Computed properties of Pb4SnSe2Te3 (Imm2)

The starting structure is that of PbTe (Fm-3m), with 2/5 of the Te replaced by Se and 1/5 of the Pb replaced by Sn in one ordered arrangement.

Our DFT code relaxed the cell in HSE06, with our DFT code's soft PAW datasets, plane waves to 420 eV, Gaussian smearing of 0.02 eV. A copy was also relaxed with r2SCAN (our DFT code).

Computing times, on virtual CPUs of a shared AMD EPYC server
Method | k-points | One run
HSE06 (our DFT code) | 5×5×5 | 84 s on 8 CPUs
HSE06 (VASP) | 4×4×4 | not given
r2SCAN (our DFT code) | 5×5×5 | 2.3 min on 1 CPU
r2SCAN+rVV10 (our DFT code) | 5×5×5 | 53 s on 2 CPUs
HISS (our DFT code) | 4×4×4 | 1.7 min on 4 CPUs
One run is the wall time to compute the 10-atom cell from scratch, at fixed geometry with those k-points, plus any analysis of its bands, orbitals and charges, which differs between methods. Semilocal runs correct the energies, forces and stresses of HSE06 (VASP) and HISS (our DFT code) for a coarse k-mesh, and a single run's time leaves them out.

Spin-orbit coupling is left out of the properties listed below, though the crystal holds Pb and Te.

Band gap (eV): HSE06 gives 0.71, r2SCAN gives 0.59
Formation energy (eV/atom): HSE06 gives −0.464, r2SCAN gives −0.507
Volume per atom (Å³): HSE06 gives 32.10, r2SCAN gives 32.29
Harmonic-mean electron mass (m_e): r2SCAN gives 0.150

In HSE06 the gap is direct; the valence edge is mainly Te p, Pb s and Se p; the conduction edge is mainly Pb p and Sn p. PBEsol in our DFT code disagrees on the band gap, giving 0.18 eV. Local-orbital LDA in the program CP2K disagrees on the band gap, giving 0.27 eV.

The polar vibrations of monochalcogenides of Ge, Sn or Pb are sensitive to the pseudopotential, the basis and, with a narrow gap or none, the k-mesh. Under one functional, two programs can differ on them by tens of cm⁻¹, and even on whether the cell is stable, so a difference between methods needn't come from the functional. At 0 K, PBEsol in our DFT code finds it unstable, with imaginary vibration at the zone centre (down to 65i cm⁻¹).

The crystal is orthorhombic (Imm2). Its primitive cell in JSON:
{"lattice_angstrom": [[-4.4769, 0.0, 0.0], [0.0, 6.3829, 0.0], [2.2384, 3.1914, -11.2319]], "species": ["Se", "Se", "Sn", "Te", "Te", "Te", "Pb", "Pb", "Pb", "Pb"], "fractional": [[0.1965, 0.8035, 0.393], [0.6002, 0.3998, 0.2004], [0.6068, 0.8932, 0.2136], [0.0059, 0.9941, 0.0118], [0.3991, 0.6009, 0.7981], [0.7975, 0.2025, 0.595], [0.7939, 0.7061, 0.5879], [0.1932, 0.3068, 0.3865], [0.0053, 0.4947, 0.0105], [0.4016, 0.0984, 0.8032]]}